Relaxed structures from a DFT study of Ir on Zn's site in ZnO (P63mc)

They can include metastable forms and reference structures, such as a clean host or a free molecule. Learned potentials proposed many of the starting structures, and made any amorphous part.

A periodic cell (IrO36Zn35, charge +3), relaxed in DD-RSH-CAM:
72
Lattice="9.7064 0 0 4.8532 8.406 0 0 0 10.4233" pbc="T T T"
Zn 9.704 7.476 0.001
Zn 3.361 1.946 0.066
Zn 6.341 1.943 0.065
Zn 11.449 4.747 0.066
Zn 7.957 4.752 0.065
Zn 6.472 7.324 0.065
Zn 12.936 7.329 0.064
O 9.699 1.871 1.715
O 4.849 4.672 1.938
O 3.247 1.881 1.987
O 6.448 1.881 1.986
O 8.066 4.682 1.985
O 11.337 4.68 1.986
O 6.466 7.454 1.985
O 9.702 7.474 1.963
O 12.938 7.454 1.985
Zn 1.644 0.917 2.511
Zn 8.048 0.916 2.514
Zn 9.7 3.776 2.513
Zn 4.847 0.913 2.639
Zn 3.254 3.751 2.632
Zn 6.443 3.751 2.632
Zn 4.848 6.513 2.632
Zn 8.103 6.551 2.64
Zn 11.299 6.55 2.639
O 1.612 0.938 4.526
O 8.088 0.939 4.527
O 9.703 3.737 4.527
O 4.851 0.932 4.598
O 3.236 3.742 4.591
O 6.467 3.743 4.591
O 4.852 6.539 4.59
O 8.092 6.545 4.598
O 11.317 6.545 4.597
Zn 9.704 1.872 4.788
Zn 3.245 1.88 5.174
Zn 6.456 1.881 5.173
Zn 4.851 4.675 5.215
Zn 8.074 4.682 5.176
Zn 11.335 4.681 5.175
Zn 6.469 7.461 5.176
Zn 9.705 7.477 5.22
Zn 12.941 7.461 5.174
O 3.217 1.871 7.173
O 6.475 1.872 7.172
O 4.848 4.672 7.194
O 8.089 4.661 7.177
O 11.313 4.66 7.174
O 6.46 7.484 7.176
O 9.702 7.474 7.199
O 12.943 7.481 7.173
Zn 1.69 0.892 7.733
Zn 8.001 0.888 7.729
Zn 9.701 3.827 7.735
Zn 4.846 0.935 7.773
Zn 3.237 3.742 7.78
Zn 6.458 3.742 7.78
Zn 4.848 6.531 7.78
Zn 8.086 6.541 7.774
Zn 11.317 6.539 7.773
O 9.696 1.866 8.065
O 4.849 0.938 9.772
O 3.223 3.734 9.773
O 6.48 3.733 9.773
O 8.089 6.543 9.77
O 11.32 6.54 9.772
O 4.851 6.556 9.773
O 1.572 0.968 9.921
O 8.129 0.964 9.918
O 9.706 3.683 9.92
Ir 9.706 1.868 10.103
Zn 4.852 4.675 10.394

A periodic cell (IrO36Zn35, charge +2, net moment 1 μB), relaxed in DD-RSH-CAM:
72
Lattice="9.7064 0 0 4.8532 8.406 0 0 0 10.4233" pbc="T T T"
Zn 11.341 4.725 0.03
Zn 12.934 7.428 0.034
Zn 3.348 1.898 0.05
Zn 6.395 1.958 0.053
Zn 7.957 4.716 0.057
Zn 6.485 7.322 0.062
O 9.764 1.858 1.759
O 3.27 1.876 1.994
O 6.47 1.89 1.996
O 4.832 4.675 1.954
O 8.059 4.67 2.002
O 11.327 4.682 1.975
O 6.475 7.431 2.004
O 9.71 7.473 1.968
O 12.943 7.473 1.978
Zn 1.674 0.898 2.516
Zn 8.09 0.94 2.499
Zn 9.7 3.757 2.501
Zn 4.874 0.917 2.632
Zn 3.235 3.746 2.622
Zn 6.432 3.756 2.634
Zn 4.841 6.521 2.626
Zn 8.116 6.535 2.635
Zn 11.317 6.55 2.624
O 1.641 0.923 4.536
O 8.11 0.944 4.524
O 9.712 3.732 4.525
O 4.874 0.929 4.597
O 3.231 3.737 4.59
O 6.462 3.743 4.598
O 4.851 6.54 4.593
O 8.11 6.536 4.598
O 11.333 6.543 4.593
Zn 9.735 1.865 4.809
Zn 3.265 1.875 5.185
Zn 6.481 1.879 5.187
Zn 4.844 4.675 5.222
Zn 8.084 4.669 5.183
Zn 11.331 4.679 5.191
Zn 6.481 7.447 5.182
Zn 9.718 7.473 5.224
Zn 12.948 7.475 5.192
O 3.259 1.864 7.174
O 6.511 1.875 7.177
O 8.089 4.649 7.169
O 4.833 4.674 7.2
O 11.306 4.666 7.185
O 6.479 7.449 7.168
O 9.713 7.473 7.201
O 12.953 7.509 7.188
Zn 1.762 0.844 7.795
Zn 4.887 0.935 7.788
Zn 8.05 0.922 7.812
Zn 3.224 3.731 7.796
Zn 6.453 3.748 7.794
Zn 9.694 3.825 7.817
Zn 4.852 6.538 7.796
Zn 8.103 6.519 7.789
Zn 11.334 6.546 7.786
O 9.791 1.855 8.047
O 4.888 0.94 9.778
O 3.17 3.718 9.786
O 6.414 3.767 9.778
O 8.104 6.523 9.774
O 4.833 6.562 9.784
O 11.33 6.553 9.777
O 1.717 0.825 9.89
O 8.098 1.038 9.905
O 9.589 3.746 9.895
Ir 9.811 1.841 10.099
Zn 4.789 4.684 10.405
Zn 9.703 7.477 10.419

A periodic cell (IrO36Zn35, charge +1, net moment 2 μB), relaxed in DD-RSH-CAM:
72
Lattice="9.7064 0 0 4.8532 8.406 0 0 0 10.4233" pbc="T T T"
Zn 3.246 1.882 0.005
Zn 6.425 1.868 0.031
Zn 8.082 4.735 0.029
Zn 6.48 7.484 0.003
Zn 11.453 4.729 0.054
Zn 12.97 7.355 0.056
O 9.635 1.923 1.812
O 3.21 1.884 1.981
O 6.457 1.876 1.995
O 4.868 4.675 1.968
O 8.087 4.699 1.992
O 11.338 4.682 2.012
O 6.456 7.507 1.98
O 9.704 7.487 1.973
O 12.949 7.473 2.014
Zn 4.828 0.941 2.611
Zn 8.046 0.927 2.62
Zn 1.594 0.961 2.58
Zn 3.259 3.749 2.619
Zn 6.475 3.748 2.618
Zn 9.702 3.795 2.619
Zn 4.866 6.531 2.619
Zn 8.082 6.576 2.611
Zn 11.309 6.558 2.626
O 4.846 0.948 4.583
O 1.574 0.977 4.566
O 8.107 0.958 4.595
O 6.483 3.747 4.59
O 9.709 3.734 4.594
O 3.251 3.753 4.588
O 4.862 6.544 4.588
O 8.089 6.564 4.583
O 11.321 6.558 4.593
Zn 3.226 1.885 5.191
Zn 6.46 1.882 5.205
Zn 4.868 4.68 5.223
Zn 8.088 4.7 5.205
Zn 11.343 4.688 5.195
Zn 6.468 7.499 5.192
Zn 9.707 7.491 5.221
Zn 12.951 7.473 5.196
Zn 9.694 1.893 5.283
O 3.232 1.881 7.171
O 6.466 1.869 7.191
O 4.878 4.669 7.201
O 8.097 4.693 7.191
O 11.354 4.686 7.176
O 6.468 7.487 7.171
O 9.713 7.481 7.198
O 12.955 7.456 7.178
O 9.676 1.899 7.351
Zn 1.648 0.929 7.795
Zn 4.838 0.943 7.808
Zn 8.031 0.885 7.774
Zn 3.256 3.742 7.808
Zn 6.492 3.736 7.812
Zn 9.731 3.829 7.777
Zn 4.869 6.535 7.81
Zn 11.329 6.546 7.813
Zn 8.084 6.564 7.807
O 8.022 0.796 9.825
O 1.646 0.938 9.771
O 4.849 0.943 9.792
O 3.281 3.74 9.794
O 6.535 3.716 9.8
O 9.809 3.881 9.824
O 4.888 6.522 9.796
O 11.338 6.548 9.795
O 8.093 6.562 9.79
Ir 9.508 1.991 10.252
Zn 4.91 4.654 10.414
Zn 9.718 7.481 10.417

A periodic cell (IrO36Zn35, net moment 3 μB), relaxed in DD-RSH-CAM:
72
Lattice="9.7064 0 0 4.8532 8.406 0 0 0 10.4233" pbc="T T T"
Ir 9.833 1.809 0.09
O 3.225 1.87 1.971
O 6.461 1.875 1.979
O 4.847 4.675 1.972
O 8.079 4.678 1.979
O 11.318 4.678 1.978
O 6.464 7.484 1.972
O 9.703 7.476 1.97
O 12.934 7.476 1.977
O 9.677 1.884 2.214
Zn 1.635 0.927 2.641
Zn 4.845 0.935 2.593
Zn 8.037 0.914 2.648
Zn 3.227 3.741 2.594
Zn 6.463 3.742 2.602
Zn 9.699 3.79 2.647
Zn 4.846 6.543 2.594
Zn 8.084 6.548 2.594
Zn 11.318 6.544 2.598
O 1.631 0.932 4.614
O 4.855 0.938 4.57
O 8.068 0.931 4.62
O 3.236 3.746 4.572
O 6.468 3.744 4.577
O 9.705 3.764 4.619
O 4.85 6.54 4.572
O 8.091 6.544 4.571
O 11.322 6.546 4.575
Zn 3.252 1.883 5.202
Zn 6.458 1.882 5.217
Zn 9.701 1.878 5.184
Zn 4.852 4.676 5.205
Zn 8.076 4.684 5.216
Zn 11.334 4.685 5.216
Zn 6.47 7.46 5.202
Zn 9.707 7.479 5.205
Zn 12.94 7.466 5.216
O 3.265 1.879 7.171
O 6.469 1.874 7.188
O 9.718 1.863 7.175
O 4.856 4.669 7.185
O 8.083 4.671 7.187
O 11.338 4.672 7.188
O 6.477 7.442 7.171
O 9.712 7.47 7.185
O 12.95 7.461 7.188
Zn 1.645 0.919 7.719
Zn 4.864 0.929 7.815
Zn 8.092 0.932 7.782
Zn 3.242 3.736 7.811
Zn 6.472 3.736 7.812
Zn 9.709 3.736 7.781
Zn 4.857 6.533 7.812
Zn 8.099 6.534 7.815
Zn 11.33 6.537 7.815
O 1.789 0.837 9.679
O 8.02 0.895 9.745
O 9.709 3.829 9.742
O 4.88 0.932 9.793
O 3.245 3.735 9.794
O 6.474 3.739 9.795
O 4.863 6.537 9.794
O 8.111 6.526 9.792
O 11.338 6.535 9.793
Zn 3.282 1.871 10.413
Zn 6.481 1.875 10.419
Zn 4.858 4.671 10.417
Zn 8.091 4.668 10.419
Zn 11.335 4.673 10.419
Zn 6.496 7.436 10.414
Zn 9.722 7.47 10.411
Zn 12.949 7.469 10.418

A periodic cell (IrO36Zn35, charge -1, net moment 2 μB), relaxed in DD-RSH-CAM:
72
Lattice="9.7064 0 0 4.8532 8.406 0 0 0 10.4233" pbc="T T T"
Zn 6.5 1.895 0.025
Zn 11.316 4.646 0.013
Zn 4.852 4.687 0.012
Zn 8.093 4.659 0.026
Zn 9.721 7.481 0
Zn 12.972 7.519 0.013
Ir 10.257 1.574 0.104
Zn 3.288 1.92 0.062
Zn 6.467 7.415 0.066
O 6.431 1.901 2.007
O 4.841 4.692 1.994
O 8.052 4.709 2.009
O 11.325 4.702 2.007
O 9.71 7.484 1.994
O 12.927 7.478 2.006
O 3.278 1.897 2.053
O 9.561 1.967 2.051
O 6.479 7.444 2.055
Zn 1.573 0.976 2.51
Zn 4.861 0.931 2.638
Zn 8.031 0.941 2.599
Zn 3.225 3.767 2.623
Zn 6.456 3.758 2.631
Zn 9.685 3.805 2.599
Zn 4.832 6.552 2.623
Zn 8.108 6.553 2.638
Zn 11.319 6.555 2.631
O 1.603 0.962 4.538
O 4.865 0.936 4.614
O 8.065 0.947 4.59
O 3.23 3.776 4.6
O 6.465 3.758 4.616
O 9.7 3.78 4.59
O 4.831 6.552 4.599
O 8.109 6.554 4.613
O 11.317 6.562 4.618
Zn 3.239 1.893 5.143
Zn 6.468 7.487 5.141
Zn 6.468 1.888 5.244
Zn 9.684 1.902 5.154
Zn 4.848 4.692 5.235
Zn 8.086 4.691 5.244
Zn 11.315 4.692 5.237
Zn 12.935 7.5 5.239
Zn 9.709 7.49 5.266
O 3.267 1.898 7.12
O 9.694 1.889 7.132
O 6.471 7.446 7.117
O 6.473 1.885 7.213
O 4.853 4.683 7.205
O 8.084 4.679 7.212
O 11.317 4.682 7.21
O 9.703 7.487 7.242
O 12.939 7.492 7.211
Zn 1.627 0.939 7.602
Zn 3.23 3.741 7.82
Zn 6.469 3.749 7.847
Zn 4.857 6.557 7.821
Zn 4.846 0.96 7.855
Zn 8.106 0.965 7.881
Zn 9.699 3.725 7.881
Zn 8.072 6.549 7.855
Zn 11.33 6.546 7.866
O 1.952 0.739 9.512
O 8.035 0.941 9.821
O 4.87 0.958 9.831
O 3.259 3.758 9.794
O 6.458 3.76 9.819
O 9.688 3.819 9.817
O 4.857 6.532 9.795
O 8.095 6.537 9.829
O 11.348 6.543 9.833

A periodic cell (IrO36Zn35, charge +1), relaxed in DD-RSH-CAM:
72
Lattice="9.7064 0 0 4.8532 8.406 0 0 0 10.4233" pbc="T T T"
Zn 8.176 4.685 0
Zn 6.513 7.561 -0.001
Zn 6.348 1.939 0.057
Zn 3.31 2.012 0.055
Zn 11.482 4.688 0.057
Zn 12.935 7.343 0.059
O 9.629 1.84 1.796
O 3.252 1.925 2.016
O 6.433 1.9 2.011
O 4.899 4.708 1.972
O 8.115 4.695 1.966
O 11.372 4.677 2.019
O 12.941 7.442 2.012
O 6.492 7.503 1.965
O 9.716 7.49 1.97
Zn 8.035 0.915 2.523
Zn 1.604 0.981 2.46
Zn 9.73 3.722 2.463
Zn 4.83 0.933 2.63
Zn 3.299 3.784 2.645
Zn 6.501 3.772 2.615
Zn 11.301 6.539 2.631
Zn 4.889 6.563 2.617
Zn 8.102 6.56 2.605
O 1.607 0.959 4.518
O 9.711 3.736 4.519
O 4.832 0.938 4.601
O 8.059 0.93 4.563
O 3.266 3.767 4.613
O 6.497 3.761 4.59
O 11.306 6.539 4.601
O 4.877 6.566 4.591
O 8.09 6.553 4.589
Zn 9.684 1.869 4.809
Zn 3.226 1.894 5.191
Zn 6.435 1.896 5.181
Zn 4.886 4.7 5.226
Zn 8.112 4.691 5.206
Zn 11.331 4.67 5.191
Zn 12.938 7.446 5.181
Zn 6.488 7.503 5.205
Zn 9.703 7.484 5.231
O 3.188 1.897 7.173
O 6.41 1.886 7.16
O 11.317 4.634 7.173
O 4.891 4.701 7.199
O 8.133 4.668 7.199
O 12.919 7.427 7.159
O 6.477 7.53 7.198
O 9.707 7.484 7.208
Zn 7.884 0.826 7.791
Zn 4.796 0.951 7.811
Zn 6.497 3.744 7.81
Zn 3.268 3.767 7.807
Zn 8.084 6.549 7.812
Zn 11.302 6.499 7.812
Zn 4.863 6.57 7.81
Zn 1.653 0.951 7.886
Zn 9.73 3.778 7.885
O 9.57 1.801 8.021
O 7.8 0.772 9.832
O 4.809 0.962 9.79
O 3.376 3.829 9.78
O 6.561 3.758 9.79
O 11.314 6.508 9.79
O 4.907 6.617 9.791
O 8.099 6.559 9.791
O 1.683 1.141 9.901
O 9.912 3.729 9.899
Ir 9.475 1.76 10.062
Zn 4.979 4.751 10.417
Zn 9.725 7.497 10.412

A periodic cell (IrO36Zn35, charge +1, net moment 4 μB), relaxed in DD-RSH-CAM:
72
Lattice="9.7064 0 0 4.8532 8.406 0 0 0 10.4233" pbc="T T T"
Zn 3.243 1.895 0.019
Zn 6.393 1.887 0.024
Zn 11.417 4.728 0.04
Zn 8.052 4.754 0.023
Zn 12.952 7.386 0.041
Zn 6.469 7.48 0.018
Zn 9.711 7.487 0.003
O 3.236 1.878 1.985
O 6.477 1.869 1.983
O 9.699 1.884 1.998
O 4.869 4.674 1.969
O 8.102 4.684 1.982
O 11.337 4.679 1.998
O 6.475 7.487 1.984
O 9.712 7.482 1.977
O 12.951 7.475 1.998
Zn 1.632 0.939 2.617
Zn 4.849 0.937 2.617
Zn 8.067 0.924 2.645
Zn 3.257 3.744 2.618
Zn 6.48 3.744 2.61
Zn 9.714 3.777 2.643
Zn 4.868 6.535 2.618
Zn 8.095 6.559 2.616
Zn 11.319 6.553 2.623
O 4.855 0.946 4.588
O 8.094 0.944 4.613
O 1.614 0.953 4.593
O 3.252 3.749 4.589
O 6.482 3.747 4.582
O 9.715 3.751 4.612
O 4.866 6.543 4.589
O 8.094 6.557 4.588
O 11.326 6.554 4.59
Zn 3.241 1.884 5.207
Zn 6.463 1.886 5.203
Zn 9.711 1.882 5.216
Zn 4.867 4.679 5.218
Zn 8.084 4.695 5.203
Zn 11.351 4.689 5.2
Zn 6.475 7.486 5.207
Zn 9.712 7.487 5.215
Zn 12.953 7.464 5.199
O 3.232 1.884 7.189
O 6.459 1.879 7.19
O 9.689 1.89 7.229
O 4.866 4.676 7.199
O 8.085 4.695 7.19
O 11.347 4.688 7.183
O 6.467 7.487 7.19
O 9.711 7.483 7.196
O 12.948 7.462 7.183
Zn 8.055 0.914 7.712
Zn 9.717 3.793 7.713
Zn 1.627 0.942 7.773
Zn 4.841 0.943 7.807
Zn 3.249 3.748 7.812
Zn 6.479 3.744 7.808
Zn 4.861 6.54 7.812
Zn 11.325 6.549 7.813
Zn 8.086 6.564 7.807
O 8.01 0.844 9.777
O 4.83 0.944 9.791
O 1.62 0.955 9.782
O 3.261 3.749 9.798
O 6.516 3.728 9.797
O 9.761 3.867 9.776
O 4.871 6.537 9.799
O 8.085 6.58 9.791
O 11.326 6.553 9.797
Ir 9.538 1.977 10.303
Zn 4.889 4.668 10.419

A periodic cell (IrO36Zn35, charge -1), relaxed in DD-RSH-CAM:
72
Lattice="9.7064 0 0 4.8532 8.406 0 0 0 10.4233" pbc="T T T"
Ir 10.409 1.831 0.009
Zn 6.462 1.863 0.004
Zn 4.873 4.682 0.024
Zn 3.235 1.949 0.089
Zn 8.067 4.619 0.082
Zn 11.353 4.598 0.056
Zn 6.463 7.347 0.052
O 9.654 2.055 1.932
O 6.467 1.923 1.996
O 4.865 4.717 2.007
O 11.358 4.738 2.039
O 8.05 4.751 2.048
O 6.472 7.519 2.021
O 9.719 7.5 1.993
O 12.951 7.515 1.99
O 3.326 1.927 2.105
Zn 1.608 1.046 2.504
Zn 8.112 1.001 2.508
Zn 4.902 0.944 2.638
Zn 6.465 3.768 2.646
Zn 9.703 3.864 2.615
Zn 4.847 6.583 2.611
Zn 8.098 6.607 2.642
Zn 11.34 6.595 2.631
Zn 3.25 3.794 2.654
O 1.602 0.973 4.528
O 8.087 0.962 4.523
O 4.874 0.936 4.616
O 3.231 3.786 4.634
O 6.477 3.766 4.625
O 9.703 3.791 4.595
O 4.84 6.558 4.582
O 8.108 6.56 4.617
O 11.318 6.563 4.617
Zn 6.468 7.5 5.143
Zn 3.243 1.89 5.154
Zn 6.487 1.885 5.222
Zn 9.686 1.911 5.155
Zn 4.86 4.704 5.242
Zn 12.94 7.516 5.202
Zn 8.095 4.697 5.268
Zn 11.312 4.7 5.268
Zn 9.714 7.493 5.274
O 3.232 1.877 7.132
O 9.668 1.868 7.125
O 6.467 7.418 7.109
O 6.443 1.876 7.185
O 11.283 4.648 7.249
O 4.854 4.673 7.205
O 8.108 4.651 7.249
O 9.696 7.478 7.249
O 12.929 7.453 7.17
Zn 1.595 0.909 7.62
Zn 8.072 0.928 7.844
Zn 3.229 3.727 7.817
Zn 6.464 3.728 7.84
Zn 4.844 6.547 7.818
Zn 4.826 0.955 7.864
Zn 9.692 3.67 7.936
Zn 8.07 6.535 7.857
Zn 11.322 6.532 7.871
O 1.855 0.618 9.529
O 7.868 0.818 9.725
O 4.794 0.959 9.841
O 6.463 3.739 9.816
O 3.301 3.793 9.775
O 4.838 6.521 9.795
O 8.102 6.468 9.833
O 11.294 6.47 9.839
O 9.669 3.686 9.96
Zn 9.703 7.479 10.42
Zn 12.926 7.477 10.415

A periodic cell (IrO36Zn35, net moment 3 μB), relaxed in DD-RSH-CAM:
72
Lattice="9.7064 0 0 4.8532 8.406 0 0 0 10.4233" pbc="T T T"
Ir 10.098 1.797 0.007
Zn 3.327 1.859 -0.001
Zn 6.529 1.873 0.003
Zn 8.049 4.657 0.033
Zn 11.335 4.672 0.018
Zn 6.49 7.37 0.008
O 3.221 1.871 1.976
O 6.442 1.889 1.982
O 4.829 4.679 1.974
O 8.043 4.707 2.003
O 11.31 4.698 1.994
O 6.446 7.496 1.98
O 9.696 7.48 1.975
O 12.928 7.49 1.981
O 9.63 1.957 2.059
Zn 4.842 0.937 2.601
Zn 8.046 0.948 2.6
Zn 1.578 0.969 2.595
Zn 3.213 3.745 2.598
Zn 6.441 3.748 2.619
Zn 9.675 3.818 2.631
Zn 4.828 6.545 2.596
Zn 8.073 6.572 2.61
Zn 11.316 6.561 2.615
O 1.609 0.945 4.578
O 4.857 0.937 4.577
O 8.08 0.944 4.585
O 3.221 3.75 4.577
O 6.459 3.747 4.597
O 9.696 3.767 4.606
O 4.837 6.541 4.572
O 8.091 6.548 4.583
O 11.321 6.549 4.596
Zn 3.244 1.881 5.176
Zn 6.469 1.876 5.216
Zn 9.691 1.892 5.188
Zn 4.839 4.678 5.211
Zn 8.074 4.685 5.223
Zn 11.318 4.685 5.227
Zn 6.46 7.466 5.169
Zn 9.704 7.481 5.218
Zn 12.938 7.487 5.213
O 6.472 7.422 7.141
O 3.269 1.868 7.151
O 6.489 1.866 7.191
O 9.727 1.866 7.171
O 4.843 4.661 7.189
O 8.086 4.656 7.202
O 11.312 4.663 7.211
O 9.707 7.467 7.198
O 12.946 7.473 7.191
Zn 1.652 0.895 7.662
Zn 4.874 0.931 7.815
Zn 8.112 0.939 7.831
Zn 3.227 3.723 7.807
Zn 6.462 3.73 7.817
Zn 9.694 3.721 7.834
Zn 4.849 6.529 7.808
Zn 8.092 6.526 7.819
Zn 11.332 6.538 7.824
O 1.869 0.743 9.622
O 4.917 0.924 9.793
O 8.11 0.932 9.793
O 3.228 3.716 9.788
O 6.452 3.736 9.797
O 9.672 3.777 9.841
O 4.854 6.519 9.789
O 8.122 6.501 9.797
O 11.347 6.529 9.802
Zn 4.835 4.657 10.418
Zn 9.727 7.463 10.415
Zn 12.963 7.492 10.422

A periodic cell (IrO36Zn35, charge +1, net moment 2 μB), relaxed in HSE06:
72
Lattice="9.7064 0 0 4.8532 8.406 0 0 0 10.4233" pbc="T T T"
Zn 8.141 4.703 0.01
Zn 6.512 7.52 0.01
Zn 6.371 1.945 0.058
Zn 3.332 1.984 0.054
Zn 11.462 4.716 0.055
Zn 12.948 7.361 0.059
O 9.64 1.844 1.804
O 3.245 1.911 2.016
O 6.434 1.897 2.014
O 4.88 4.697 1.967
O 8.095 4.692 1.978
O 11.356 4.676 2.016
O 12.939 7.444 2.015
O 6.481 7.486 1.979
O 9.71 7.487 1.966
Zn 8.035 0.915 2.528
Zn 1.607 0.961 2.482
Zn 9.713 3.734 2.483
Zn 4.832 0.927 2.631
Zn 3.28 3.774 2.637
Zn 6.482 3.768 2.621
Zn 4.877 6.548 2.622
Zn 11.297 6.542 2.631
Zn 8.099 6.557 2.612
O 1.609 0.955 4.527
O 9.709 3.74 4.527
O 4.84 0.939 4.598
O 8.07 0.936 4.56
O 3.256 3.76 4.604
O 6.485 3.759 4.592
O 11.31 6.545 4.598
O 4.869 6.558 4.592
O 8.094 6.555 4.588
Zn 9.689 1.872 4.83
Zn 3.231 1.891 5.191
Zn 6.446 1.894 5.186
Zn 4.873 4.694 5.228
Zn 8.101 4.691 5.2
Zn 11.331 4.675 5.191
Zn 6.483 7.493 5.201
Zn 9.705 7.485 5.232
Zn 12.941 7.457 5.186
O 3.204 1.895 7.167
O 6.428 1.891 7.161
O 11.322 4.65 7.166
O 4.876 4.695 7.2
O 8.115 4.673 7.183
O 12.93 7.441 7.16
O 6.475 7.514 7.183
O 9.706 7.485 7.204
Zn 7.912 0.844 7.799
Zn 4.815 0.951 7.807
Zn 6.487 3.75 7.809
Zn 3.256 3.76 7.807
Zn 8.085 6.549 7.808
Zn 11.309 6.515 7.807
Zn 4.863 6.563 7.808
Zn 1.671 0.932 7.864
Zn 9.72 3.806 7.863
O 9.604 1.824 8.011
O 7.845 0.801 9.847
O 4.842 0.959 9.782
O 3.334 3.805 9.782
O 6.538 3.762 9.787
O 11.328 6.536 9.781
O 4.899 6.599 9.787
O 8.102 6.56 9.784
O 1.748 1.038 9.879
O 9.852 3.82 9.878
Ir 9.538 1.787 10.097
Zn 4.945 4.734 10.416
Zn 9.726 7.496 10.409

A periodic cell (IrO36Zn35, net moment 3 μB), relaxed in HSE06:
72
Lattice="9.7064 0 0 4.8532 8.406 0 0 0 10.4233" pbc="T T T"
Ir 9.839 1.811 0.1
O 3.229 1.869 1.973
O 6.462 1.873 1.975
O 4.849 4.674 1.974
O 8.08 4.677 1.975
O 11.318 4.675 1.976
O 6.468 7.477 1.973
O 9.704 7.475 1.97
O 12.935 7.475 1.977
O 9.675 1.884 2.194
Zn 1.636 0.923 2.634
Zn 4.847 0.934 2.596
Zn 8.034 0.912 2.646
Zn 3.23 3.74 2.595
Zn 6.465 3.74 2.602
Zn 9.698 3.791 2.644
Zn 4.847 6.541 2.595
Zn 8.087 6.544 2.596
Zn 11.318 6.541 2.601
O 1.632 0.932 4.61
O 4.857 0.935 4.571
O 8.074 0.929 4.619
O 3.238 3.746 4.57
O 6.468 3.744 4.579
O 9.708 3.76 4.617
O 4.852 6.54 4.571
O 8.096 6.544 4.57
O 11.324 6.545 4.578
Zn 3.253 1.883 5.197
Zn 6.46 1.88 5.213
Zn 9.705 1.876 5.18
Zn 4.853 4.677 5.206
Zn 8.079 4.684 5.212
Zn 11.337 4.683 5.213
Zn 6.474 7.46 5.197
Zn 9.709 7.478 5.208
Zn 12.943 7.465 5.215
O 3.26 1.877 7.168
O 6.47 1.875 7.184
O 9.714 1.865 7.17
O 4.855 4.669 7.183
O 8.082 4.669 7.182
O 11.337 4.673 7.184
O 6.476 7.447 7.167
O 9.712 7.471 7.186
O 12.946 7.462 7.187
Zn 1.637 0.922 7.726
Zn 4.861 0.931 7.819
Zn 8.092 0.934 7.785
Zn 3.24 3.735 7.813
Zn 6.47 3.737 7.816
Zn 9.708 3.735 7.78
Zn 4.856 6.534 7.813
Zn 8.096 6.533 7.818
Zn 11.327 6.536 7.823
O 1.776 0.846 9.688
O 9.709 3.823 9.745
O 4.877 0.932 9.795
O 8.027 0.9 9.752
O 3.245 3.739 9.791
O 6.471 3.742 9.795
O 4.86 6.536 9.791
O 8.109 6.53 9.792
O 11.339 6.537 9.798
Zn 3.277 1.879 10.418
Zn 6.479 1.881 10.421
Zn 4.857 4.673 10.42
Zn 8.085 4.671 10.421
Zn 11.338 4.673 10.42
Zn 6.488 7.436 10.419
Zn 9.721 7.471 10.413
Zn 12.953 7.469 10.421

A periodic cell (IrO36Zn35, charge +2, net moment 1 μB), relaxed in HSE06:
72
Lattice="9.7064 0 0 4.8532 8.406 0 0 0 10.4233" pbc="T T T"
Zn 8.091 4.717 0.028
Zn 6.494 7.451 0.029
Zn 6.345 1.917 0.061
Zn 3.332 1.972 0.063
Zn 11.469 4.713 0.064
Zn 12.929 7.318 0.067
O 9.637 1.843 1.752
O 3.233 1.892 2.004
O 6.431 1.877 2.001
O 4.875 4.679 1.952
O 8.089 4.681 1.975
O 11.348 4.664 2.006
O 12.933 7.431 2.006
O 6.471 7.478 1.975
O 9.701 7.472 1.965
Zn 1.605 0.946 2.503
Zn 8.029 0.898 2.528
Zn 9.709 3.736 2.503
Zn 4.827 0.913 2.635
Zn 6.473 3.749 2.622
Zn 3.277 3.76 2.637
Zn 4.867 6.525 2.625
Zn 8.094 6.549 2.623
Zn 11.291 6.532 2.637
O 1.597 0.945 4.532
O 8.065 0.923 4.55
O 9.701 3.729 4.53
O 4.832 0.928 4.598
O 3.249 3.747 4.599
O 6.479 3.741 4.589
O 4.861 6.542 4.591
O 8.083 6.544 4.592
O 11.302 6.534 4.599
Zn 9.676 1.863 4.829
Zn 3.227 1.882 5.185
Zn 6.437 1.879 5.181
Zn 4.867 4.678 5.222
Zn 8.086 4.681 5.194
Zn 11.33 4.667 5.182
Zn 12.933 7.442 5.177
Zn 6.47 7.476 5.195
Zn 9.697 7.474 5.225
O 3.195 1.88 7.172
O 6.432 1.871 7.167
O 11.319 4.641 7.167
O 4.873 4.677 7.199
O 8.105 4.663 7.187
O 12.929 7.436 7.162
O 6.461 7.505 7.188
O 9.699 7.472 7.201
Zn 7.924 0.836 7.764
Zn 1.66 0.922 7.807
Zn 4.811 0.935 7.79
Zn 3.254 3.749 7.796
Zn 6.48 3.733 7.799
Zn 9.716 3.808 7.808
Zn 4.854 6.54 7.799
Zn 8.078 6.543 7.79
Zn 11.304 6.511 7.79
O 9.609 1.832 8.033
O 4.824 0.94 9.777
O 6.543 3.726 9.785
O 3.309 3.778 9.776
O 11.311 6.519 9.775
O 4.882 6.581 9.784
O 8.09 6.55 9.776
O 7.94 0.822 9.872
O 1.645 1.067 9.9
O 9.847 3.733 9.891
Ir 9.577 1.815 10.093
Zn 4.932 4.702 10.406
Zn 9.713 7.479 10.42
